Ca2Mg4Te5S (C2/m)

This crystal was modelled from CaMg2S3 (P-3m1) by replacing 83.3% of the S by Te in an ordered pattern.

Method
Our DFT code relaxed the cell in PBEsol, with our DFT code's soft PAW datasets, plane waves to 420 eV, Gaussian smearing of 0.02 eV. That geometry also served for the hybrid HSE06 (our DFT code). A copy was also relaxed with r2SCAN (our DFT code).

Computing times, on virtual CPUs of a shared AMD EPYC server
Method | k-points | One run
PBEsol (our DFT code) | 6×6×6 | 2.3 min on 1 CPU
r2SCAN (our DFT code) | 6×6×6 | 42 s on 2 CPUs
HSE06 (our DFT code) | 4×4×4 | 52 s on 4 CPUs
DSH (our DFT code) | 4×4×4 | 3 min on 4 CPUs
One run is the wall time to compute the 12-atom cell from scratch, at fixed geometry with those k-points, plus any analysis of its bands, orbitals and charges, which differs between methods. One run of DSH (our DFT code) leaves out the run for its permittivity.

Spin-orbit coupling is left out of the properties listed below, though the crystal holds Te. The formation energy's elemental references include the S8 molecule.

Structure
data_Ca2Mg4Te5S
_symmetry_space_group_name_H-M 'C2/m'
_symmetry_Int_Tables_number 12
_cell_length_a 21.843
_cell_length_b 4.182
_cell_length_c 7.244
_cell_angle_alpha 90
_cell_angle_beta 109.24
_cell_angle_gamma 90
loop_
_atom_site_label
_atom_site_fract_x
_atom_site_fract_y
_atom_site_fract_z
Mg1 0.0734 0 0.7247
Mg2 0.5762 0 0.265
Te1 0 0 0
S1 0 0.5 0.5
Te2 0.158 0 0.4942
Te3 0.3464 0 0.015
Ca1 0.2476 0 0.2378

Stability
At 0 K, PBEsol finds a vibration that is very soft or unstable. Its PBEsol energy of mixing from CaMg2S3 and CaMg2Te3 in the P-3m1 structure is +50 meV/atom.

Properties
Property | PBEsol | HSE06 | r2SCAN
Band gap (eV) | 1.06 | 1.79 | 1.63
Formation energy (eV/atom) | −1.150 | n/a | −1.340
Volume per atom (Å³) | 26.03 | n/a | 26.78
Bulk modulus (GPa) | 49 | n/a | 48

In PBEsol the gap is indirect; the valence edge is mainly Te p; the conduction edge is mainly Mg s. GAM in the program VASP disagrees on the formation energy, giving −0.627 eV/atom.